Ti6Nb4CoPd (I4/mmm)

This crystal was modelled from Ti3Nb2Pd (P4/mmm) by replacing 50% of the Pd by Co in an ordered pattern.

We optimised the atoms and lattice with plane-wave PBEsol, keeping the symmetry. For comparison we relaxed it with the hybrid HSE06 and the machine-learned potential MACE-MPA-0.

Computing times, on virtual CPUs of a shared AMD EPYC server
Method | k-points | One run
PBEsol | 7×7×7 | 56 s on 1 CPU
r2SCAN | 7×7×7 | 60 s on 1 CPU
HSE06 | 7×7×7 | 77 s on 12 CPUs
MACE-MPA-0 | n/a | under 1 s on 1 CPU
One run is the wall time to compute the 12-atom cell from scratch, at fixed geometry with those k-points, plus any analysis of its bands, orbitals and charges, which differs between methods.

PBEsol: This metal's shear constants change too much with the k-mesh or smearing to give. The properties listed below are for a state with no moment on Co. HSE06 tends to make a metal's bands too wide and its moments too large, so a GGA is often nearer to measurement. The density of states is a broadened average over interpolated bands, and can be 20% or more from the value at the Fermi level itself.

The crystal is tetragonal (I4/mmm). Its primitive cell in extended XYZ format, in Å:
12
Lattice="-3.1259 3.1259 0 -3.1259 -3.1259 0 3.1259 0 9.7158" pbc="T T T"
Ti 0 0 0
Ti -3.126 0 0
Ti 0 0 3.359
Ti -3.126 0 3.359
Ti 0 0 6.357
Ti -3.126 0 6.357
Nb -1.563 -1.563 1.689
Nb -1.563 1.563 1.659
Nb -1.563 -1.563 8.027
Nb -1.563 1.563 8.057
Co -1.563 -1.563 4.858
Pd -1.563 1.563 4.858

At 0 K, PBEsol finds no imaginary vibration at the zone centre, though r2SCAN in a DFT program finds it unstable, with imaginary vibration at the zone centre (down to 26i cm⁻¹). Its PBEsol energy of mixing from Ti3Nb2Pd and Ti3Nb2Co in the P4/mmm structure is +17 meV/atom.

Formation energy (eV/atom): PBEsol gives −0.130, HSE06 gives −0.029, MACE-MPA-0 gives −0.130
Volume per atom (Å³): PBEsol gives 15.82, HSE06 gives 16.26, MACE-MPA-0 gives 16.58
Bulk modulus (GPa): PBEsol gives 157, MACE-MPA-0 gives 138
Density of states within 0.4 eV of E_F (states/eV per atom): PBEsol gives 1.26, HSE06 gives 1.03

It has no band gap in PBEsol, and the states at the Fermi level are mainly Ti d and Nb d. It has none in HSE06 either.